Relaxed structures: AlB2

In AlB2, every Al atom was replaced by Fe or Ga. Each began in the structure of AlB2, and the atoms and the lattice relaxed within its symmetry.

AlB2 (P6/mmm), relaxed in rVV10 (our DFT code):
{"group": "P6/mmm", "cell": {"a": 3.007, "c": 3.287}, "sites": [["Al", "1a", 0, 0, 0], ["B", "2d", "1/3", "2/3", 0.5]]}

AlB2 (P6/mmm), relaxed in vdW-DF3-opt1 (Quantum ESPRESSO):
{"group": "P6/mmm", "cell": {"a": 3.0, "c": 3.271}, "sites": [["Al", "1a", 0, 0, 0], ["B", "2d", "1/3", "2/3", 0.5]]}

FeB2 (P6/mmm), spin-polarized, unstable to distortion according to a learned potential, relaxed in rVV10 (our DFT code):
{"group": "P6/mmm", "cell": {"a": 3.019, "c": 2.778}, "sites": [["B", "2d", "1/3", "2/3", 0.5], ["Fe", "1a", 0, 0, 0]]}

FeB2 (P6/mmm), spin-polarized, unstable to distortion according to a learned potential, relaxed in LDA (CP2K):
{"group": "P6/mmm", "cell": {"a": 3.0, "c": 2.644}, "sites": [["B", "2d", "1/3", "2/3", 0.5], ["Fe", "1a", 0, 0, 0]]}

GaB2 (P6/mmm), unstable to distortion according to a learned potential, relaxed in rVV10 (our DFT code):
{"group": "P6/mmm", "cell": {"a": 3.074, "c": 3.589}, "sites": [["B", "2d", "1/3", "2/3", 0.5], ["Ga", "1a", 0, 0, 0]]}

GaB2 (P6/mmm), unstable to distortion according to a learned potential, relaxed in vdW-DF3-opt1 (Quantum ESPRESSO):
{"group": "P6/mmm", "cell": {"a": 3.054, "c": 3.511}, "sites": [["B", "2d", "1/3", "2/3", 0.5], ["Ga", "1a", 0, 0, 0]]}

GaB2 (P6/mmm), held on the lattice of AlB2, relaxed in PBEsol (VASP):
{"group": "P6/mmm", "cell": {"a": 2.999, "c": 3.259}, "sites": [["B", "2d", "1/3", "2/3", 0.5], ["Ga", "1a", 0, 0, 0]]}

GaB2 (P6/mmm), held on the lattice of AlB2, relaxed in rVV10 (our DFT code):
{"group": "P6/mmm", "cell": {"a": 3.007, "c": 3.287}, "sites": [["B", "2d", "1/3", "2/3", 0.5], ["Ga", "1a", 0, 0, 0]]}

GaB2 (P6/mmm), held on the lattice of AlB2, relaxed in r2SCAN (our DFT code):
{"group": "P6/mmm", "cell": {"a": 2.995, "c": 3.263}, "sites": [["B", "2d", "1/3", "2/3", 0.5], ["Ga", "1a", 0, 0, 0]]}

GaB2 (P6/mmm), held on the lattice of AlB2, relaxed in HSE06 (our DFT code):
{"group": "P6/mmm", "cell": {"a": 2.993, "c": 3.265}, "sites": [["B", "2d", "1/3", "2/3", 0.5], ["Ga", "1a", 0, 0, 0]]}

GaB2 (P6/mmm), held on the lattice of AlB2, relaxed in LDA (CP2K):
{"group": "P6/mmm", "cell": {"a": 2.97, "c": 3.22}, "sites": [["B", "2d", "1/3", "2/3", 0.5], ["Ga", "1a", 0, 0, 0]]}
